Relaxed structures: BeCdHgSe3

In BeCdHgSe3, every Cd atom was replaced by Mg, Zn or Pb. Each began in the structure of BeCdHgSe3, and the atoms and the lattice relaxed within its symmetry.

BeMgHgSe3 (Cm), relaxed in PBEsol (VASP):
{"group": "Cm", "cell": {"a": 13.394, "b": 3.997, "c": 5.824, "beta": 115.55}, "sites": [["Be", "2a", 0.1665, 0.5, 0.662], ["Hg", "2a", 0.3254, 0, 0.3177], ["Mg", "2a", 0.0068, 0, 0.0092], ["Se", "2a", 0.0191, 0.5, 0.29], ["Se", "2a", 0.1614, 0, 0.8584], ["Se", "2a", 0.3209, 0.5, 0.6127]]}

BeMgHgSe3 (Cm), relaxed in r2SCAN (VASP):
{"group": "Cm", "cell": {"a": 13.462, "b": 4.017, "c": 5.848, "beta": 115.46}, "sites": [["Be", "2a", 0.1664, 0.5, 0.6606], ["Hg", "2a", 0.3253, 0, 0.317], ["Mg", "2a", 0.0065, 0, 0.0096], ["Se", "2a", 0.0196, 0.5, 0.2874], ["Se", "2a", 0.1602, 0, 0.8594], ["Se", "2a", 0.3219, 0.5, 0.6161]]}

BeZnHgSe3 (Cm), relaxed in PBEsol (VASP):
{"group": "Cm", "cell": {"a": 13.163, "b": 3.934, "c": 5.701, "beta": 115.57}, "sites": [["Be", "2a", 0.1647, 0.5, 0.6632], ["Hg", "2a", 0.3287, 0, 0.3201], ["Se", "2a", 0.0201, 0.5, 0.2718], ["Se", "2a", 0.1552, 0, 0.8602], ["Se", "2a", 0.3251, 0.5, 0.6268], ["Zn", "2a", 0.0062, 0, 0.0078]]}

BeZnHgSe3 (Cm), relaxed in r2SCAN (VASP):
{"group": "Cm", "cell": {"a": 13.252, "b": 3.953, "c": 5.741, "beta": 115.56}, "sites": [["Be", "2a", 0.1647, 0.5, 0.6622], ["Hg", "2a", 0.3287, 0, 0.3197], ["Se", "2a", 0.0204, 0.5, 0.2714], ["Se", "2a", 0.1549, 0, 0.861], ["Se", "2a", 0.3253, 0.5, 0.6283], ["Zn", "2a", 0.006, 0, 0.0074]]}

BePbHgSe3 (Cm), unstable to distortion according to a learned potential, relaxed in PBEsol (VASP):
{"group": "Cm", "cell": {"a": 13.397, "b": 4.011, "c": 6.35, "beta": 111.85}, "sites": [["Be", "2a", 0.1732, 0.5, 0.6867], ["Hg", "2a", 0.3174, 0, 0.3159], ["Pb", "2a", 0.0167, 0, 0.0109], ["Se", "2a", 0.0059, 0.5, 0.6858], ["Se", "2a", 0.1811, 0, 0.5204], ["Se", "2a", 0.3057, 0.5, 0.0303]]}

BePbHgSe3 (Cm), unstable to distortion according to a learned potential, relaxed in r2SCAN (VASP):
{"group": "Cm", "cell": {"a": 13.577, "b": 4.032, "c": 6.391, "beta": 111.59}, "sites": [["Be", "2a", 0.1734, 0.5, 0.6876], ["Hg", "2a", 0.3167, 0, 0.3163], ["Pb", "2a", 0.0151, 0, 0.0085], ["Se", "2a", 0.0067, 0.5, 0.6862], ["Se", "2a", 0.1825, 0, 0.5216], ["Se", "2a", 0.3056, 0.5, 0.0298]]}

BePbHgSe3 (Cm), held on the lattice of BeCdHgSe3, relaxed in HSE06 (VASP):
{"group": "Cm", "cell": {"a": 13.612, "b": 4.054, "c": 5.916, "beta": 115.68}, "sites": [["Be", "2a", 0.1707, 0.5, 0.6665], ["Hg", "2a", 0.3153, 0, 0.3137], ["Pb", "2a", 0.0096, 0, 0.0078], ["Se", "2a", 0.0144, 0.5, 0.3444], ["Se", "2a", 0.1853, 0, 0.8481], ["Se", "2a", 0.3046, 0.5, 0.5695]]}

BePbHgSe3 (Cm), held on the lattice of BeCdHgSe3, relaxed in PBEsol (VASP):
{"group": "Cm", "cell": {"a": 13.52, "b": 4.028, "c": 5.881, "beta": 115.7}, "sites": [["Be", "2a", 0.17, 0.5, 0.6667], ["Hg", "2a", 0.3135, 0, 0.3128], ["Pb", "2a", 0.0114, 0, 0.0087], ["Se", "2a", 0.0134, 0.5, 0.3436], ["Se", "2a", 0.1857, 0, 0.8446], ["Se", "2a", 0.306, 0.5, 0.5737]]}

BePbHgSe3 (Cm), held on the lattice of BeCdHgSe3, relaxed in r2SCAN (VASP):
{"group": "Cm", "cell": {"a": 13.626, "b": 4.053, "c": 5.93, "beta": 115.67}, "sites": [["Be", "2a", 0.1709, 0.5, 0.6654], ["Hg", "2a", 0.3133, 0, 0.3113], ["Pb", "2a", 0.0104, 0, 0.0096], ["Se", "2a", 0.014, 0.5, 0.3453], ["Se", "2a", 0.1853, 0, 0.8465], ["Se", "2a", 0.3061, 0.5, 0.572]]}
